Relaxed structures: ZrTe2

Sheets with different numbers of (001) layers were taken from layered ZrTe2, stacked as in the bulk. Each sheet stands free in vacuum, and its atoms and in-plane lattice relaxed.

ZrTe2 (R-3m), relaxed in rVV10 (our DFT code):
{"group": "R-3m", "cell": {"a": 4.013, "c": 20.897}, "sites": [["Te", "6c", 0, 0, 0.2469], ["Zr", "3a", 0, 0, 0]]}

ZrTe2 (R-3m), relaxed in LDA (CP2K):
{"group": "R-3m", "cell": {"a": 3.874, "c": 20.644}, "sites": [["Te", "6c", 0, 0, 0.2465], ["Zr", "3a", 0, 0, 0]]}

A sheet of ZrTe2 (R-3m), 1 layer, relaxed in r2SCAN+D3(BJ) (our DFT code):
3
Lattice="3.996 0 0 -1.998 3.4606 0 0 0 16.6149" pbc="T T F"
Te 1.998 1.154 6.538
Zr 0 0 8.307
Te 0 2.307 10.076

A sheet of ZrTe2 (R-3m), 1 layer, relaxed in rVV10 (our DFT code):
3
Lattice="4.0188 0 0 -2.0094 3.4804 0 0 0 16.6149" pbc="T T F"
Te 2.009 1.16 6.506
Zr 0 0 8.307
Te 0 2.32 10.109

A sheet of ZrTe2 (R-3m), 1 layer, relaxed in LDA (CP2K):
3
Lattice="3.8701 0 0 -1.935 3.3516 0 0 0 16.6149" pbc="T T F"
Te 1.935 1.117 6.514
Zr 0 0 8.307
Te 0 2.234 10.101

A sheet of ZrTe2 (R-3m), 2 layers, relaxed in r2SCAN+D3(BJ) (our DFT code):
6
Lattice="3.99 0 0 -1.995 3.4555 0 0 0 23.5829" pbc="T T F"
Te 1.995 1.158 6.529
Zr 0 0.006 8.302
Te 0 2.31 10.071
Te 0 0.007 13.512
Zr 0 2.31 15.281
Te 1.995 1.158 17.054

A sheet of ZrTe2 (R-3m), 2 layers, relaxed in rVV10 (our DFT code):
6
Lattice="4.0126 0 0 -2.0063 3.475 0 0 0 23.5829" pbc="T T F"
Te 2.006 1.164 6.49
Zr 0 0.006 8.298
Te 0 2.322 10.103
Te 0 0.007 13.48
Zr 0 2.324 15.285
Te 2.006 1.165 17.093

A sheet of ZrTe2 (R-3m), 2 layers, relaxed in LDA (CP2K):
6
Lattice="3.8724 0 0 -1.9362 3.3536 0 0 0 23.5829" pbc="T T F"
Te 1.936 1.124 6.552
Zr 0 0.006 8.345
Te 0 2.242 10.136
Te 0 0.006 13.446
Zr 0 2.242 15.238
Te 1.936 1.124 17.031

A sheet of ZrTe2 (R-3m), 4 layers, relaxed in r2SCAN+D3(BJ) (our DFT code):
12
Lattice="3.9874 0 0 -1.9937 3.4532 0 0 0 37.5187" pbc="T T F"
Te 1.994 1.165 6.521
Zr 0 0.014 8.295
Te 0 2.316 10.064
Te 0 0.017 13.504
Zr 0 2.319 15.275
Te 1.994 1.168 17.045
Te 0 2.323 20.474
Zr 1.994 1.172 22.244
Te 0 0.021 24.015
Te 1.994 1.175 27.454
Zr 0 0.024 29.224
Te 0 2.326 30.998

A sheet of ZrTe2 (R-3m), 4 layers, relaxed in rVV10 (our DFT code):
12
Lattice="4.0108 0 0 -2.0054 3.4735 0 0 0 37.5187" pbc="T T F"
Te 2.005 1.171 6.469
Zr 0 0.014 8.278
Te 0 2.329 10.084
Te 0 0.017 13.457
Zr 0 2.332 15.266
Te 2.005 1.175 17.074
Te 0 2.337 20.444
Zr 2.005 1.179 22.253
Te 0 0.021 24.062
Te 2.005 1.182 27.435
Zr 0 0.024 29.241
Te 0 2.34 31.05

A sheet of ZrTe2 (R-3m), 4 layers, relaxed in LDA (CP2K):
12
Lattice="3.8714 0 0 -1.9357 3.3528 0 0 0 37.5187" pbc="T T F"
Te 1.936 1.132 6.615
Zr 0 0.015 8.41
Te 0 2.249 10.202
Te 0 0.016 13.514
Zr 0 2.252 15.308
Te 1.936 1.134 17.102
Te 0 2.255 20.417
Zr 1.936 1.138 22.211
Te 0 0.02 24.005
Te 1.936 1.14 27.317
Zr 0 0.022 29.109
Te 0 2.258 30.904
